Relaxed structures from a DFT study of Rh on Si's site in Si (Fd-3m)

They can include metastable forms, forms that only their symmetry keeps from distorting, and reference structures, such as a clean host or a free molecule. Many lattices were held, and may come from another functional.

A supercell with the defect (1 Rh and 63 Si atoms, charge +1), relaxed in r2SCAN:
64
Lattice="0 0 10.8796 0 -10.8796 0 10.8796 0 0" pbc="T T T"
Rh 0.68 -10.199 0.68
Si 6.12 -10.2 0.68
Si 3.396 -7.484 0.699
Si 8.844 -7.484 0.661
Si 0.68 -4.76 0.68
Si 6.12 -4.76 0.68
Si 3.396 -2.036 0.661
Si 8.844 -2.036 0.699
Si 10.21 -8.85 2.029
Si 4.766 -8.84 2.04
Si 2.04 -6.113 2.04
Si 7.483 -6.123 2.046
Si 4.757 -3.397 2.046
Si 10.2 -3.407 2.04
Si 2.029 -0.669 2.029
Si 7.473 -0.68 2.04
Si 3.396 -10.181 3.396
Si 8.844 -10.218 3.396
Si 0.699 -7.484 3.396
Si 6.121 -7.479 3.4
Si 3.4 -4.759 3.4
Si 8.839 -4.761 3.4
Si 0.661 -2.036 3.396
Si 6.119 -2.041 3.4
Si 2.04 -8.84 4.766
Si 7.483 -8.833 4.757
Si 4.761 -6.118 4.761
Si 10.193 -6.123 4.757
Si 2.046 -3.397 4.757
Si 7.479 -3.401 4.761
Si 4.757 -0.686 4.757
Si 10.2 -0.68 4.766
Si 0.68 -10.2 6.12
Si 6.12 -10.2 6.12
Si 3.4 -7.479 6.121
Si 8.839 -7.479 6.119
Si 0.68 -4.76 6.12
Si 6.12 -4.76 6.12
Si 3.4 -2.041 6.119
Si 8.839 -2.04 6.121
Si 4.757 -8.833 7.483
Si 10.2 -8.84 7.473
Si 2.046 -6.123 7.483
Si 7.479 -6.118 7.479
Si 4.761 -3.401 7.479
Si 10.193 -3.397 7.483
Si 2.04 -0.68 7.473
Si 7.483 -0.686 7.483
Si 3.396 -10.218 8.844
Si 8.844 -10.181 8.844
Si 0.661 -7.484 8.844
Si 6.119 -7.479 8.839
Si 3.4 -4.761 8.839
Si 8.839 -4.759 8.839
Si 0.699 -2.036 8.844
Si 6.121 -2.04 8.839
Si 2.029 -8.85 10.21
Si 7.473 -8.84 10.2
Si 4.757 -6.123 10.193
Si 10.2 -6.113 10.2
Si 2.04 -3.407 10.2
Si 7.483 -3.397 10.193
Si 4.766 -0.68 10.2
Si 10.211 -0.669 10.211

A supercell with the defect (1 Rh and 215 Si atoms, charge +1), relaxed in r2SCAN:
216
Lattice="0 0 16.3194 0 -16.3194 0 16.3194 0 0" pbc="T T T"
Rh 0.68 -15.64 0.68
Si 6.125 -15.64 0.68
Si 11.555 -15.64 0.68
Si 3.394 -12.926 0.698
Si 8.84 -12.919 0.68
Si 14.286 -12.926 0.662
Si 0.68 -10.195 0.68
Si 6.116 -10.204 0.684
Si 11.564 -10.204 0.676
Si 3.401 -7.48 0.68
Si 8.84 -7.48 0.68
Si 14.279 -7.48 0.68
Si 0.68 -4.765 0.68
Si 6.116 -4.756 0.676
Si 11.564 -4.756 0.684
Si 3.394 -2.034 0.662
Si 8.84 -2.041 0.68
Si 14.286 -2.034 0.698
Si 4.768 -14.279 2.041
Si 10.197 -14.279 2.04
Si 15.654 -14.294 2.026
Si 2.04 -11.551 2.041
Si 7.48 -11.559 2.04
Si 12.924 -11.564 2.045
Si 4.76 -8.838 2.04
Si 10.202 -8.842 2.041
Si 15.639 -8.837 2.04
Si 2.04 -6.122 2.04
Si 7.477 -6.117 2.041
Si 12.919 -6.12 2.04
Si 4.755 -3.395 2.045
Si 10.198 -3.4 2.04
Si 15.639 -3.408 2.041
Si 2.025 -0.665 2.026
Si 7.482 -0.68 2.04
Si 12.911 -0.68 2.041
Si 14.286 -15.658 3.394
Si 3.394 -15.622 3.394
Si 8.84 -15.64 3.401
Si 0.698 -12.926 3.394
Si 6.124 -12.917 3.403
Si 11.56 -12.922 3.397
Si 3.403 -10.196 3.403
Si 8.841 -10.2 3.399
Si 14.282 -10.2 3.397
Si 0.68 -7.48 3.401
Si 6.12 -7.479 3.399
Si 11.56 -7.481 3.399
Si 3.398 -4.76 3.397
Si 8.839 -4.76 3.399
Si 14.277 -4.764 3.403
Si 0.662 -2.034 3.394
Si 6.12 -2.038 3.397
Si 11.556 -2.043 3.403
Si 2.04 -14.279 4.769
Si 7.48 -14.279 4.76
Si 12.924 -14.274 4.755
Si 4.76 -11.559 4.76
Si 10.2 -11.559 4.76
Si 15.634 -11.564 4.755
Si 2.04 -8.838 4.76
Si 7.48 -8.839 4.76
Si 12.919 -8.84 4.76
Si 4.76 -6.119 4.76
Si 10.199 -6.12 4.76
Si 15.639 -6.12 4.76
Si 2.045 -3.395 4.755
Si 7.479 -3.4 4.76
Si 12.919 -3.4 4.76
Si 4.755 -0.685 4.755
Si 10.198 -0.68 4.76
Si 15.639 -0.68 4.769
Si 0.68 -15.64 6.124
Si 6.116 -15.636 6.116
Si 11.564 -15.644 6.116
Si 3.403 -12.917 6.123
Si 8.841 -12.92 6.12
Si 14.282 -12.922 6.119
Si 0.684 -10.204 6.116
Si 6.12 -10.199 6.12
Si 11.56 -10.2 6.119
Si 3.4 -7.479 6.12
Si 8.84 -7.48 6.12
Si 14.28 -7.481 6.12
Si 0.676 -4.756 6.116
Si 6.12 -4.76 6.119
Si 11.559 -4.761 6.12
Si 3.398 -2.038 6.119
Si 8.839 -2.04 6.12
Si 14.277 -2.043 6.123
Si 4.76 -14.279 7.481
Si 10.202 -14.278 7.478
Si 15.639 -14.279 7.482
Si 2.04 -11.559 7.481
Si 7.48 -11.559 7.48
Si 12.919 -11.559 7.479
Si 4.76 -8.839 7.48
Si 10.199 -8.839 7.48
Si 15.638 -8.842 7.478
Si 2.04 -6.117 7.478
Si 7.48 -6.12 7.48
Si 12.919 -6.12 7.48
Si 4.76 -3.4 7.479
Si 10.199 -3.4 7.48
Si 15.639 -3.4 7.481
Si 2.04 -0.68 7.482
Si 7.477 -0.68 7.478
Si 12.919 -0.68 7.481
Si 3.401 -15.64 8.839
Si 8.84 -15.64 8.839
Si 14.279 -15.64 8.839
Si 0.68 -12.919 8.839
Si 6.12 -12.92 8.84
Si 11.56 -12.92 8.839
Si 3.4 -10.2 8.84
Si 8.84 -10.2 8.839
Si 14.28 -10.2 8.839
Si 0.68 -7.48 8.839
Si 6.12 -7.48 8.839
Si 11.56 -7.48 8.839
Si 3.4 -4.76 8.839
Si 8.84 -4.76 8.839
Si 14.28 -4.76 8.84
Si 0.68 -2.041 8.839
Si 6.12 -2.04 8.839
Si 11.56 -2.04 8.84
Si 2.04 -14.279 10.197
Si 7.477 -14.278 10.202
Si 12.919 -14.279 10.199
Si 4.76 -11.559 10.2
Si 10.199 -11.559 10.199
Si 15.639 -11.559 10.199
Si 2.04 -8.842 10.202
Si 7.48 -8.839 10.2
Si 12.919 -8.839 10.199
Si 4.76 -6.12 10.199
Si 10.199 -6.12 10.2
Si 15.638 -6.117 10.202
Si 2.04 -3.4 10.199
Si 7.48 -3.4 10.199
Si 12.919 -3.4 10.2
Si 4.76 -0.68 10.199
Si 10.202 -0.68 10.202
Si 15.639 -0.68 10.197
Si 0.68 -15.64 11.555
Si 6.116 -15.644 11.563
Si 11.564 -15.636 11.563
Si 3.398 -12.922 11.56
Si 8.839 -12.92 11.559
Si 14.277 -12.917 11.556
Si 0.676 -10.204 11.563
Si 6.12 -10.2 11.56
Si 11.559 -10.199 11.559
Si 3.4 -7.481 11.559
Si 8.84 -7.48 11.559
Si 14.28 -7.479 11.559
Si 0.684 -4.756 11.563
Si 6.12 -4.761 11.559
Si 11.56 -4.76 11.56
Si 3.403 -2.043 11.556
Si 8.841 -2.04 11.559
Si 14.282 -2.038 11.56
Si 4.755 -14.274 12.924
Si 10.198 -14.279 12.92
Si 15.639 -14.279 12.911
Si 2.045 -11.564 12.924
Si 7.479 -11.559 12.92
Si 12.919 -11.559 12.919
Si 4.76 -8.84 12.92
Si 10.199 -8.839 12.92
Si 15.639 -8.838 12.92
Si 2.04 -6.12 12.92
Si 7.48 -6.12 12.92
Si 12.919 -6.119 12.92
Si 4.76 -3.4 12.919
Si 10.2 -3.4 12.92
Si 15.634 -3.395 12.924
Si 2.04 -0.68 12.911
Si 7.48 -0.68 12.92
Si 12.924 -0.685 12.924
Si 3.394 -15.658 14.285
Si 8.84 -15.64 14.278
Si 14.286 -15.622 14.285
Si 0.662 -12.926 14.285
Si 6.12 -12.922 14.282
Si 11.556 -12.917 14.276
Si 3.398 -10.2 14.282
Si 8.839 -10.2 14.279
Si 14.277 -10.196 14.276
Si 0.68 -7.48 14.278
Si 6.12 -7.481 14.279
Si 11.56 -7.479 14.279
Si 3.403 -4.764 14.276
Si 8.841 -4.76 14.279
Si 14.282 -4.76 14.282
Si 0.698 -2.034 14.285
Si 6.124 -2.043 14.276
Si 11.56 -2.038 14.282
Si 7.482 -14.279 15.64
Si 12.911 -14.279 15.639
Si 4.755 -11.564 15.634
Si 10.198 -11.559 15.64
Si 15.639 -11.551 15.639
Si 2.04 -8.837 15.64
Si 7.477 -8.842 15.639
Si 12.919 -8.838 15.64
Si 4.76 -6.12 15.64
Si 10.202 -6.117 15.639
Si 15.639 -6.122 15.64
Si 2.04 -3.408 15.639
Si 7.48 -3.4 15.64
Si 12.924 -3.395 15.634
Si 4.768 -0.68 15.639
Si 10.197 -0.68 15.64
Si 2.025 -14.294 15.654
Si 15.654 -0.665 15.654

A supercell with the defect (1 Rh and 63 Si atoms, charge +1), relaxed in HSE06 with r2SCAN's correction to the forces for the k-mesh:
64
Lattice="0 0 10.8634 0 -10.8634 0 10.8634 0 0" pbc="T T T"
Rh 0.679 -10.185 0.679
Si 6.112 -10.185 0.678
Si 3.391 -7.475 0.699
Si 8.831 -7.473 0.658
Si 0.68 -4.754 0.678
Si 6.112 -4.754 0.677
Si 3.392 -2.035 0.657
Si 8.833 -2.032 0.699
Si 4.759 -8.825 2.038
Si 10.194 -8.836 2.028
Si 2.036 -6.102 2.038
Si 7.471 -6.113 2.044
Si 4.749 -3.391 2.044
Si 10.183 -3.401 2.038
Si 2.026 -0.668 2.026
Si 7.46 -0.678 2.038
Si 3.391 -10.164 3.389
Si 8.831 -10.205 3.39
Si 0.699 -7.473 3.39
Si 6.112 -7.468 3.395
Si 3.397 -4.753 3.394
Si 8.826 -4.754 3.395
Si 0.659 -2.033 3.389
Si 6.111 -2.039 3.394
Si 2.042 -3.39 4.749
Si 4.748 -0.684 4.749
Si 2.036 -8.825 4.761
Si 7.471 -8.819 4.75
Si 4.753 -6.108 4.755
Si 10.177 -6.113 4.75
Si 7.466 -3.395 4.756
Si 10.183 -0.678 4.761
Si 0.68 -10.185 6.11
Si 6.112 -10.186 6.11
Si 3.397 -7.469 6.111
Si 8.826 -7.468 6.109
Si 0.68 -4.754 6.11
Si 6.112 -4.754 6.11
Si 3.397 -2.039 6.108
Si 8.827 -2.039 6.111
Si 4.749 -8.82 7.473
Si 10.183 -8.825 7.462
Si 2.042 -6.114 7.474
Si 7.466 -6.108 7.469
Si 4.753 -3.395 7.468
Si 10.178 -3.391 7.473
Si 2.036 -0.678 7.462
Si 7.472 -0.684 7.474
Si 3.392 -10.206 8.829
Si 8.833 -10.164 8.831
Si 0.659 -7.475 8.831
Si 6.111 -7.469 8.825
Si 3.397 -4.756 8.824
Si 8.827 -4.753 8.825
Si 0.701 -2.034 8.829
Si 6.114 -2.039 8.824
Si 2.026 -8.838 10.196
Si 7.46 -8.825 10.186
Si 4.748 -6.114 10.179
Si 10.183 -6.102 10.186
Si 2.036 -3.402 10.185
Si 7.472 -3.39 10.179
Si 4.76 -0.678 10.185
Si 10.196 -0.667 10.196

A supercell with the defect (1 Rh and 63 Si atoms, charge +1), relaxed in PBEsol with r2SCAN's correction to the forces for the k-mesh:
64
Lattice="0 0 10.8716 0 -10.8716 0 10.8716 0 0" pbc="T T T"
Rh 0.677 -10.19 0.682
Si 6.116 -10.193 0.678
Si 3.392 -7.482 0.696
Si 8.84 -7.482 0.659
Si 0.681 -4.758 0.678
Si 6.116 -4.757 0.68
Si 3.392 -2.033 0.661
Si 8.841 -2.033 0.696
Si 4.762 -8.833 2.038
Si 10.209 -8.85 2.022
Si 2.038 -6.108 2.038
Si 7.477 -6.118 2.045
Si 4.751 -3.392 2.046
Si 10.192 -3.403 2.038
Si 2.017 -0.658 2.018
Si 7.467 -0.679 2.038
Si 3.392 -10.176 3.39
Si 8.841 -10.212 3.39
Si 0.7 -7.482 3.39
Si 6.117 -7.475 3.397
Si 3.398 -4.757 3.397
Si 8.834 -4.758 3.397
Si 0.663 -2.033 3.39
Si 6.115 -2.039 3.397
Si 2.038 -8.833 4.763
Si 7.477 -8.827 4.753
Si 4.757 -6.114 4.758
Si 10.185 -6.118 4.753
Si 2.044 -3.393 4.754
Si 7.473 -3.398 4.758
Si 4.752 -0.685 4.754
Si 10.192 -0.679 4.763
Si 0.681 -10.193 6.114
Si 6.116 -10.192 6.114
Si 3.398 -7.474 6.115
Si 8.834 -7.475 6.113
Si 0.679 -4.757 6.114
Si 6.116 -4.757 6.114
Si 3.399 -2.04 6.114
Si 8.833 -2.039 6.115
Si 4.751 -8.825 7.479
Si 10.192 -8.833 7.468
Si 2.044 -6.118 7.479
Si 7.473 -6.114 7.474
Si 4.757 -3.398 7.474
Si 10.185 -3.392 7.48
Si 2.037 -0.678 7.469
Si 7.477 -0.685 7.479
Si 3.392 -10.211 8.839
Si 8.841 -10.175 8.838
Si 0.663 -7.482 8.838
Si 6.115 -7.474 8.832
Si 3.399 -4.758 8.832
Si 8.833 -4.756 8.832
Si 0.698 -2.033 8.839
Si 6.117 -2.04 8.832
Si 2.017 -8.854 10.214
Si 7.467 -8.833 10.193
Si 4.752 -6.118 10.187
Si 10.192 -6.108 10.193
Si 2.037 -3.402 10.194
Si 7.477 -3.393 10.187
Si 4.761 -0.678 10.194
Si 10.213 -0.658 10.214
